Relaxed structures: NiV2O6

Biaxial strain was applied to a sheet of NiV2O6 in its plane. Positive strain is tensile. Only the atoms relaxed in the strained cells.

A sheet of NiV2O6, spin-polarized, relaxed in PBEsol (Quantum ESPRESSO):
9
Lattice="3.0616 0 0 -1.5308 4.8332 0 0 0 18.9848" pbc="T T F"
O -0.038 1.886 6.461
V 1.492 2.11 7.347
O 1.492 3.62 7.989
O 1.492 0.995 8.633
Ni 3.023 0 9.492
O -0.038 3.838 10.352
O -0.038 1.213 10.996
V -0.038 2.724 11.637
O 1.492 2.947 12.523

A sheet of NiV2O6, +0.5% biaxial strain in its plane, spin-polarized, relaxed in PBEsol (Quantum ESPRESSO):
9
Lattice="3.0768 0 0 -1.5384 4.8616 0 0 0 18.9848" pbc="T T F"
O -0.039 1.907 6.469
V 1.5 2.112 7.351
O 1.5 3.609 8.023
O 1.5 0.969 8.61
Ni 3.038 0 9.492
O -0.039 3.892 10.375
O -0.039 1.253 10.962
V -0.039 2.749 11.634
O 1.5 2.954 12.516

A sheet of NiV2O6, +1% biaxial strain in its plane, spin-polarized, relaxed in PBEsol (Quantum ESPRESSO):
9
Lattice="3.0921 0 0 -1.546 4.8858 0 0 0 18.9848" pbc="T T F"
O -0.039 1.928 6.477
V 1.507 2.114 7.354
O 1.507 3.595 8.058
O 1.507 0.942 8.587
Ni 3.053 0 9.492
O -0.039 3.944 10.398
O -0.039 1.291 10.927
V -0.039 2.772 11.631
O 1.507 2.958 12.508

A sheet of NiV2O6, +1.5% biaxial strain in its plane, spin-polarized, relaxed in PBEsol (Quantum ESPRESSO):
9
Lattice="3.1074 0 0 -1.5537 4.91 0 0 0 18.9848" pbc="T T F"
O -0.039 1.95 6.486
V 1.515 2.114 7.359
O 1.515 3.576 8.1
O 1.515 0.91 8.56
Ni 3.068 0 9.492
O -0.039 4 10.425
O -0.039 1.334 10.885
V -0.039 2.796 11.626
O 1.515 2.96 12.499
